Relaxed structures from a DFT study of B on O's site in Ga2O3 (R-3c)

They can include metastable forms and reference structures, such as a clean host or a free molecule. Learned potentials proposed many of the starting structures, and made any amorphous part.

A periodic cell (BGa32O47, charge +4, net moment 1 μB), relaxed in HSE06:
80
Lattice="-4.9855 -8.6352 0 -9.971 0 0 -4.9855 -2.8784 -8.9624" pbc="T T T"
Ga -14.96 -8.601 -8.615
Ga -9.942 -8.54 -8.625
Ga -12.452 -4.343 -8.611
Ga -7.552 -4.316 -8.576
Ga -5.004 -2.837 -8.485
O -8.991 -10.031 -7.867
O -14.199 -4.416 -7.881
O -11.721 -2.753 -7.858
O -6.76 -2.735 -7.883
O -13.972 -10.058 -7.844
O -16.705 -8.737 -7.806
O -11.671 -8.748 -7.831
O -14.194 -7.026 -7.826
O -11.481 -5.731 -7.784
O -6.501 -5.703 -7.833
O -9.24 -4.412 -7.763
O -9.195 -7.029 -7.745
Ga -12.471 -7.192 -7
Ga -7.435 -7.153 -6.977
Ga -9.998 -2.816 -6.983
Ga -17.513 -10.063 -6.433
Ga -12.422 -10.097 -6.441
Ga -14.937 -5.656 -6.434
Ga -9.953 -5.689 -6.261
O -15.752 -10.193 -5.62
O -13.168 -8.505 -5.607
O -10.962 -7.16 -5.571
O -15.929 -7.128 -5.605
O -13.235 -5.828 -5.583
O -5.672 -4.033 -5.582
O -8.423 -2.857 -5.581
B -4.976 -2.841 -5.557
O -10.652 -10.265 -5.54
O -8.264 -8.537 -5.529
O -8.194 -5.843 -5.527
O -10.775 -4.134 -5.54
O -13.563 -2.83 -5.532
Ga -14.946 -8.615 -4.932
Ga -10.002 -8.571 -4.812
Ga -12.522 -4.279 -4.713
Ga -7.42 -4.248 -4.705
Ga -12.439 -7.167 -4.18
Ga -7.464 -7.16 -4.16
Ga -9.977 -2.875 -4.182
O -6.49 -8.626 -3.384
O -14.176 -7.29 -3.398
O -9.197 -1.29 -3.404
O -11.422 -8.668 -3.338
O -9.21 -7.39 -3.332
O -11.693 -5.607 -3.333
O -6.678 -5.617 -3.3
O -8.962 -4.286 -3.332
O -3.98 -4.298 -3.264
O -11.707 -2.951 -3.302
O -6.688 -2.993 -3.273
Ga -4.898 -2.749 -2.747
Ga -4.945 -5.772 -2.516
Ga -9.946 -5.723 -2.538
Ga -7.516 -1.436 -2.543
Ga -2.336 -1.392 -2.417
Ga -14.905 -8.597 -2.186
Ga -9.99 -8.504 -1.861
Ga -12.415 -4.349 -1.899
Ga -7.488 -4.314 -1.894
O -5.799 -1.513 -1.254
O -8.239 -8.792 -1.151
O -13.283 -8.726 -1.052
O -10.738 -7.007 -1.087
O -13.462 -5.737 -1.091
O -8.461 -5.748 -1.115
O -10.705 -4.426 -1.095
O -5.696 -4.362 -1.123
O -3.319 -2.753 -1.145
O -8.188 -2.702 -1.095
O -5.697 -7.193 -1.012
O -10.856 -1.334 -1.035
Ga -7.521 -7.166 -0.294
Ga -12.443 -7.135 -0.271
Ga -9.936 -2.901 -0.289
Ga -4.986 -2.871 -0.04
